Computed properties of BaSrHfTiO6 (F-43m)

BaSrHfTiO6 was built from Ba2HfTiO6 (R3m; itself made from BaTiO3 by substitution) by replacing 50% of the Ba by Sr in an ordered pattern.

Method
Structure relaxed by PBE in the program GPAW. Also run on that structure: the hybrid HSE06 (VASP). Relaxed separately: the machine-learned potential SevenNet-0.

Computing times, on virtual CPUs of a shared server
Method | k-points | One run
PBE (GPAW) | 5×5×5 | 7.8 min on 2 CPUs
TPSS (Quantum ESPRESSO) | 5×5×5 | not given
HSE06 (VASP) | 3×3×3 | not given
SevenNet-0 | n/a | under 1 s on 1 CPU
One run is the wall time to compute the 10-atom cell from scratch, at fixed geometry with those k-points, plus any analysis of its bands, orbitals and charges, which differs between methods.

Structure
The crystal is cubic (F-43m). Its primitive cell in JSON:
{"lattice_angstrom": [[2.8878, 1.6673, 4.7158], [-2.8878, 1.6673, 4.7158], [0.0, -3.3345, 4.7158]], "species": ["O", "O", "O", "O", "O", "O", "Ti", "Sr", "Ba", "Hf"], "fractional": [[0.4965, 0.0093, 0.4965], [0.0093, 0.4965, 0.4965], [0.4965, 0.4965, 0.0093], [0.0093, 0.4965, 0.0093], [0.4965, 0.0093, 0.0093], [0.0093, 0.0093, 0.4965], [0.2529, 0.2529, 0.2529], [0.0029, 0.0029, 0.0029], [0.5029, 0.5029, 0.5029], [0.7529, 0.7529, 0.7529]]}

Properties
Band gap (eV): PBE gives 2.45, HSE06 gives 3.91
Formation energy (eV/atom): PBE gives −3.187, SevenNet-0 gives −3.275
Volume per atom (Å³): PBE gives 13.62, SevenNet-0 gives 13.57
Bulk modulus (GPa): SevenNet-0 gives 166
Harmonic-mean electron mass (m_e): PBE gives 0.668

In PBE the gap is direct; the valence edge is mainly O p; the conduction edge is mainly Ti d.

Stability
At 0 K, PBE finds it unstable, with imaginary vibration at the zone centre (down to 62i cm⁻¹).